Relaxed structures: CoFe

The crystal structure of CoFe was changed from Cmmm to CsCl type or CuPt type. The composition was held, and the atoms and the lattice relaxed within each structure's symmetry.

CoFe (Cmmm), spin-polarized, unstable to distortion according to a learned potential, relaxed in PBE (GPAW):
{"group": "Cmmm", "cell": {"a": 2.835, "b": 4.016, "c": 12.071}, "sites": [["Co", "2c", 0, 0.5, 0.5], ["Co", "4k", 0, 0, 0.3352], ["Fe", "2a", 0, 0, 0], ["Fe", "4l", 0, 0.5, 0.1692]]}

CoFe (Pm-3m), spin-polarized, relaxed in PBE (GPAW):
{"group": "Pm-3m", "cell": {"a": 2.85}, "sites": [["Co", "1b", 0.5, 0.5, 0.5], ["Fe", "1a", 0, 0, 0]]}
